Relaxed structures: HfTiO4

Films of HfTiO4 with (001) faces were cut to different thicknesses. Each has the bulk's composition, and bare surfaces. Indices refer to the conventional cell of the ordered crystal (P21). The in-plane lattice was held at the bulk's, and all atoms relaxed.

The (001) surface of HfTiO4 (P21), 5.0 Å film, relaxed in PBEsol (GPAW):
12
Lattice="4.9496 0 0 0 5.0453 0 0 0 17.6079" pbc="T T F"
O 4.494 2.959 6.611
Hf 1.4 2.455 6.907
O 2.328 3.937 7.646
O 2.842 1.252 7.653
Ti 3.882 2.744 8.501
O 0.639 1.788 8.59
O 0.213 4.31 9.018
Ti 1.92 0.222 9.107
O 3.474 1.414 9.962
O 2.96 3.775 9.955
Hf 4.402 4.978 10.7
O 1.308 0.437 10.997

The (001) surface of HfTiO4 (P21), 10.1 Å film, relaxed in PBEsol (GPAW):
24
Lattice="4.9496 0 0 0 5.0453 0 0 0 22.6425" pbc="T T F"
O 4.519 3.008 6.655
Hf 1.43 2.428 6.893
O 2.821 1.178 7.579
O 2.341 3.867 7.732
O 0.606 1.678 8.513
Ti 3.954 2.824 8.543
Ti 1.883 0.253 9.038
O 0.156 4.215 9.15
O 3.387 1.4 9.938
O 2.839 3.807 10.094
O 1.235 0.729 10.875
Hf 4.379 4.884 11.089
Hf 2.275 2.361 11.554
O 0.47 3.252 11.768
O 3.815 1.284 12.548
O 3.267 3.923 12.705
O 1.548 1.693 13.492
Ti 4.771 2.775 13.604
Ti 2.7 0.301 14.1
O 1.099 4.201 14.13
O 4.313 1.344 14.911
O 3.834 3.701 15.064
Hf 0.274 4.951 15.75
O 2.135 0.485 15.988

The (001) surface of HfTiO4 (P21), 15.1 Å film, relaxed in PBEsol (GPAW):
36
Lattice="4.9496 0 0 0 5.0453 0 0 0 27.6771" pbc="T T F"
O 4.525 3.002 6.648
Hf 1.435 2.414 6.883
O 2.822 1.159 7.566
O 2.345 3.847 7.734
O 0.603 1.655 8.495
Ti 3.961 2.817 8.537
Ti 1.886 0.244 9.03
O 0.163 4.192 9.153
O 3.39 1.393 9.927
O 2.843 3.805 10.099
O 1.227 0.734 10.859
Hf 4.379 4.876 11.096
Hf 2.284 2.352 11.544
O 0.482 3.263 11.793
O 3.792 1.256 12.543
O 3.27 3.894 12.724
O 1.516 1.684 13.458
Ti 4.836 2.823 13.644
Ti 2.67 0.3 14.033
O 1.041 4.206 14.219
O 4.237 1.371 14.953
O 3.715 3.779 15.135
O 2.075 0.74 15.884
Hf 0.273 4.874 16.133
Hf 3.128 2.353 16.581
O 1.33 3.256 16.818
O 4.663 1.282 17.578
O 4.116 3.915 17.75
O 2.393 1.67 18.524
Ti 0.67 2.766 18.647
Ti 3.545 0.294 19.14
O 1.954 4.178 19.182
O 0.212 1.324 19.943
O 4.685 3.682 20.112
Hf 1.122 4.936 20.794
O 2.981 0.48 21.029
